Relaxed structures: Fe5Al8

In Fe5Al8, one Fe atom in 10 (12-fold site) was replaced by Co or Ni. All runs used one cell of 26 atoms, in which the atoms and the lattice relaxed.

Fe5Al8 (I-43m), spin-polarized, relaxed in r2SCAN+rVV10:
{"group": "I-43m", "cell": {"a": 8.759}, "sites": [["Al", "8c", 0.1059, 0.1059, 0.1059], ["Al", "24g", 0.0388, 0.311, 0.311], ["Fe", "8c", 0.1677, 0.1677, 0.8323], ["Fe", "12e", 0, 0, 0.3589]]}

Co substituting for Fe (12-fold site) in Fe5Al8 (I-43m), 1 in 10, spin-polarized, relaxed in r2SCAN:
{"group": "R3m", "cell": {"a": 12.406, "c": 7.591}, "sites": [["Al", "3a", 0, 0, 0.7887], ["Al", "9b", 0.091, 0.182, 0.5584], ["Al", "9b", 0.1406, 0.0703, 0.0721], ["Al", "9b", 0.2179, 0.4357, 0.0552], ["Al", "18c", 0.0351, 0.3432, 0.6939], ["Co", "3a", 0, 0, 0.3368], ["Fe", "9b", 0.0903, 0.5452, 0.9047], ["Fe", "9b", 0.1098, 0.5549, 0.5546], ["Fe", "9b", 0.2142, 0.4284, 0.4253]]}

Co substituting for Fe (12-fold site) in Fe5Al8 (I-43m), 1 in 10, spin-polarized, relaxed in PBEsol:
{"group": "R3m", "cell": {"a": 12.328, "c": 7.542}, "sites": [["Al", "3a", 0, 0, 0.7861], ["Al", "9b", 0.0917, 0.1833, 0.5571], ["Al", "9b", 0.1403, 0.0702, 0.071], ["Al", "9b", 0.2177, 0.4355, 0.053], ["Al", "18c", 0.0352, 0.3435, 0.6965], ["Co", "3a", 0, 0, 0.3401], ["Fe", "9b", 0.0891, 0.5445, 0.9047], ["Fe", "9b", 0.1094, 0.5547, 0.5538], ["Fe", "9b", 0.2141, 0.4282, 0.4253]]}

Ni substituting for Fe (12-fold site) in Fe5Al8 (I-43m), 1 in 10, spin-polarized, relaxed in r2SCAN:
{"group": "R3m", "cell": {"a": 12.44, "c": 7.556}, "sites": [["Al", "3a", 0, 0, 0.7776], ["Al", "9b", 0.0957, 0.1915, 0.556], ["Al", "9b", 0.1399, 0.0699, 0.0682], ["Al", "9b", 0.2192, 0.4384, 0.0529], ["Al", "18c", 0.0345, 0.3454, 0.7032], ["Fe", "9b", 0.0886, 0.5443, 0.9008], ["Fe", "9b", 0.111, 0.5555, 0.5538], ["Fe", "9b", 0.2147, 0.4293, 0.4219], ["Ni", "3a", 0, 0, 0.3422]]}

Ni substituting for Fe (12-fold site) in Fe5Al8 (I-43m), 1 in 10, spin-polarized, relaxed in PBEsol:
{"group": "R3m", "cell": {"a": 12.355, "c": 7.525}, "sites": [["Al", "3a", 0, 0, 0.7801], ["Al", "9b", 0.0947, 0.1894, 0.5567], ["Al", "9b", 0.1406, 0.0703, 0.067], ["Al", "9b", 0.2184, 0.4367, 0.0525], ["Al", "18c", 0.0344, 0.3445, 0.7028], ["Fe", "9b", 0.0896, 0.5448, 0.9034], ["Fe", "9b", 0.1095, 0.5548, 0.5543], ["Fe", "9b", 0.2148, 0.4296, 0.4203], ["Ni", "3a", 0, 0, 0.3404]]}

Ni substituting for Fe (12-fold site) in Fe5Al8 (I-43m), 1 in 10, spin-polarized, relaxed in r2SCAN+rVV10:
{"group": "R3m", "cell": {"a": 12.416, "c": 7.543}, "sites": [["Al", "3a", 0, 0, 0.7778], ["Al", "9b", 0.0956, 0.1912, 0.5561], ["Al", "9b", 0.14, 0.07, 0.0685], ["Al", "9b", 0.2192, 0.4383, 0.053], ["Al", "18c", 0.0345, 0.3453, 0.7028], ["Fe", "9b", 0.0886, 0.5443, 0.9009], ["Fe", "9b", 0.111, 0.5555, 0.554], ["Fe", "9b", 0.2147, 0.4295, 0.422], ["Ni", "3a", 0, 0, 0.342]]}
